Relaxed structures: La2Sc4Ge3O2

Films of La2Sc4Ge3O2 with (101) faces were cut to different thicknesses. Each has the bulk's composition, and bare surfaces. Indices refer to the conventional cell of the ordered crystal (I4/mmm). The in-plane lattice was held at the bulk's, and all atoms relaxed.

La2Sc4Ge3O2 (I4/mmm), relaxed in PBEsol:
{"group": "I4/mmm", "cell": {"a": 4.282, "c": 23.485}, "sites": [["Ge", "2a", 0, 0, 0], ["Ge", "4e", 0, 0, 0.1629], ["La", "4e", 0, 0, 0.3056], ["O", "4e", 0, 0, 0.4153], ["Sc", "8g", 0, 0.5, 0.0763]]}

La2Sc4Ge3O2 (I4/mmm), relaxed in r2SCAN+rVV10:
{"group": "I4/mmm", "cell": {"a": 4.313, "c": 23.661}, "sites": [["Ge", "2a", 0, 0, 0], ["Ge", "4e", 0, 0, 0.1628], ["La", "4e", 0, 0, 0.3062], ["O", "4e", 0, 0, 0.4158], ["Sc", "8g", 0, 0.5, 0.0757]]}

The (101) surface of La2Sc4Ge3O2 (I4/mmm), 4.2 Å film, relaxed in r2SCAN:
11
Lattice="4.3249 0 0 -2.1624 12.0871 0 0 0 16.5705" pbc="T T F"
Sc 0 1.413 6.608
O 2.162 1.612 6.662
La 2.162 4.172 6.967
Ge 2.162 7.397 7.81
Sc 0 9.416 7.898
Ge 2.162 11.309 8.285
Sc 2.162 1.115 8.673
Ge 0 3.134 8.761
La 0 6.359 9.603
O 0 8.92 9.908
Sc 2.162 9.118 9.962

The (101) surface of La2Sc4Ge3O2 (I4/mmm), 4.2 Å film, relaxed in PBEsol:
11
Lattice="4.2825 0 0 -2.1412 11.9364 0 0 0 16.5705" pbc="T T F"
Sc 0 1.396 6.628
O 2.141 1.621 6.647
La 2.141 4.127 7.008
Ge 2.141 7.312 7.789
Sc 0 9.301 7.898
Ge 2.141 11.168 8.285
Sc 2.141 1.099 8.672
Ge 0 3.088 8.781
La 0 6.273 9.563
O 0 8.779 9.924
Sc 2.141 9.004 9.942

The (101) surface of La2Sc4Ge3O2 (I4/mmm), 4.2 Å film, relaxed in r2SCAN+rVV10:
11
Lattice="4.3124 0 0 -2.1562 12.0263 0 0 0 16.5705" pbc="T T F"
Sc 0 1.402 6.6
O 2.156 1.608 6.661
La 2.156 4.163 6.957
Ge 2.156 7.354 7.813
Sc 0 9.36 7.893
Ge 2.156 11.252 8.285
Sc 2.156 1.119 8.677
Ge 0 3.124 8.757
La 0 6.316 9.614
O 0 8.871 9.909
Sc 2.156 9.076 9.97

The (101) surface of La2Sc4Ge3O2 (I4/mmm), 8.4 Å film, relaxed in r2SCAN:
22
Lattice="4.3249 0 0 -2.1624 12.0871 0 0 0 20.7835" pbc="T T F"
Sc 0 1.411 6.547
O 2.162 1.662 6.57
La 2.162 4.091 6.917
Ge 2.162 7.458 7.744
Sc 0 9.317 7.901
Ge 2.162 11.265 8.176
Sc 2.162 0.905 8.599
Ge 0 3.044 8.867
La 0 6.35 9.592
O 0 8.957 10.027
Sc 2.162 9.141 10.03
Sc 0 0.612 10.754
O 2.162 0.796 10.757
La 2.162 3.403 11.192
Ge 2.162 6.71 11.916
Sc 0 8.849 12.185
Ge 2.162 10.576 12.608
Sc 2.162 0.436 12.882
Ge 0 2.295 13.04
La 0 5.662 13.866
O 0 8.092 14.214
Sc 2.162 8.343 14.237

The (101) surface of La2Sc4Ge3O2 (I4/mmm), 8.4 Å film, relaxed in PBEsol:
22
Lattice="4.2825 0 0 -2.1412 11.9364 0 0 0 20.7835" pbc="T T F"
Sc 0 1.376 6.577
O 2.141 1.671 6.568
La 2.141 4.059 7.013
Ge 2.141 7.329 7.793
Sc 0 9.177 7.939
Ge 2.141 11.108 8.172
Sc 2.141 0.891 8.611
Ge 0 2.983 8.872
La 0 6.238 9.642
O 0 8.847 10.034
Sc 2.141 9.03 10.045
Sc 0 0.602 10.739
O 2.141 0.785 10.749
La 2.141 3.394 11.142
Ge 2.141 6.649 11.911
Sc 0 8.741 12.172
Ge 2.141 10.46 12.611
Sc 2.141 0.455 12.844
Ge 0 2.303 12.99
La 0 5.573 13.77
O 0 7.961 14.216
Sc 2.141 8.255 14.206

The (101) surface of La2Sc4Ge3O2 (I4/mmm), 8.4 Å film, relaxed in r2SCAN+rVV10:
22
Lattice="4.3124 0 0 -2.1562 12.0263 0 0 0 20.7835" pbc="T T F"
Sc 0 1.4 6.544
O 2.156 1.652 6.571
La 2.156 4.087 6.928
Ge 2.156 7.405 7.756
Sc 0 9.26 7.903
Ge 2.156 11.201 8.178
Sc 2.156 0.9 8.599
Ge 0 3.024 8.864
La 0 6.302 9.609
O 0 8.911 10.031
Sc 2.156 9.093 10.035
Sc 0 0.611 10.749
O 2.156 0.794 10.752
La 2.156 3.403 11.174
Ge 2.156 6.681 11.919
Sc 0 8.804 12.185
Ge 2.156 10.53 12.605
Sc 2.156 0.444 12.88
Ge 0 2.3 13.027
La 0 5.617 13.855
O 0 8.053 14.213
Sc 2.156 8.305 14.239

The (101) surface of La2Sc4Ge3O2 (I4/mmm), 12.6 Å film, relaxed in r2SCAN:
33
Lattice="4.3249 0 0 -2.1624 12.0871 0 0 0 24.9965" pbc="T T F"
Sc 0 1.416 6.528
O 2.162 1.657 6.562
La 2.162 4.096 6.932
Ge 2.162 7.437 7.716
Sc 0 9.265 7.882
Ge 2.162 11.247 8.134
Sc 2.162 0.857 8.558
Ge 0 3.042 8.878
La 0 6.321 9.594
O 0 8.936 9.998
Sc 2.162 9.123 10.031
Sc 0 0.57 10.698
O 2.162 0.779 10.708
La 2.162 3.325 11.175
Ge 2.162 6.741 11.87
Sc 0 8.765 12.171
Ge 2.162 10.531 12.498
Sc 2.162 0.211 12.826
Ge 0 2.235 13.127
La 0 5.65 13.822
O 0 8.197 14.289
Sc 2.162 8.406 14.298
O 2.162 0.04 14.998
Sc 2.162 11.94 14.965
La 2.162 2.654 15.402
Ge 2.162 5.934 16.119
Sc 0 8.119 16.438
Ge 2.162 9.816 16.863
Sc 0 11.798 17.114
Ge 0 1.538 17.281
La 0 4.88 18.064
O 0 7.318 18.435
Sc 2.162 7.56 18.469

The (101) surface of La2Sc4Ge3O2 (I4/mmm), 12.6 Å film, relaxed in PBEsol:
33
Lattice="4.2825 0 0 -2.1412 11.9364 0 0 0 24.9965" pbc="T T F"
Sc 0 1.384 6.584
O 2.141 1.664 6.585
La 2.141 4.059 7.045
Ge 2.141 7.319 7.772
Sc 0 9.139 7.932
Ge 2.141 11.088 8.155
Sc 2.141 0.851 8.595
Ge 0 2.98 8.909
La 0 6.212 9.648
O 0 8.812 10.022
Sc 2.141 8.995 10.057
Sc 0 0.563 10.709
O 2.141 0.767 10.721
La 2.141 3.308 11.178
Ge 2.141 6.651 11.89
Sc 0 8.641 12.176
Ge 2.141 10.4 12.498
Sc 2.141 0.223 12.82
Ge 0 2.213 13.106
La 0 5.555 13.818
O 0 8.097 14.275
Sc 2.141 8.3 14.288
Sc 2.141 11.805 14.939
O 2.141 0.052 14.975
La 2.141 2.652 15.348
Ge 2.141 5.884 16.088
Sc 0 8.013 16.402
Ge 2.141 9.712 16.842
Sc 0 11.661 17.065
Ge 0 1.545 17.225
La 0 4.804 17.952
O 0 7.199 18.412
Sc 2.141 7.479 18.413

The (101) surface of La2Sc4Ge3O2 (I4/mmm), 12.6 Å film, relaxed in r2SCAN+rVV10:
33
Lattice="4.3124 0 0 -2.1562 12.0263 0 0 0 24.9965" pbc="T T F"
Sc 0 1.405 6.534
O 2.156 1.65 6.569
La 2.156 4.089 6.946
Ge 2.156 7.389 7.729
Sc 0 9.216 7.887
Ge 2.156 11.184 8.143
Sc 2.156 0.857 8.567
Ge 0 3.023 8.884
La 0 6.276 9.607
O 0 8.889 10.005
Sc 2.156 9.074 10.037
Sc 0 0.571 10.7
O 2.156 0.773 10.71
La 2.156 3.325 11.175
Ge 2.156 6.703 11.876
Sc 0 8.716 12.172
Ge 2.156 10.478 12.498
Sc 2.156 0.214 12.825
Ge 0 2.228 13.121
La 0 5.605 13.822
O 0 8.157 14.286
Sc 2.156 8.359 14.296
O 2.156 0.042 14.992
Sc 2.156 11.883 14.959
La 2.156 2.655 15.389
Ge 2.156 5.908 16.113
Sc 0 8.073 16.429
Ge 2.156 9.772 16.854
Sc 0 11.741 17.109
Ge 0 1.542 17.268
La 0 4.841 18.05
O 0 7.281 18.428
Sc 2.156 7.526 18.462
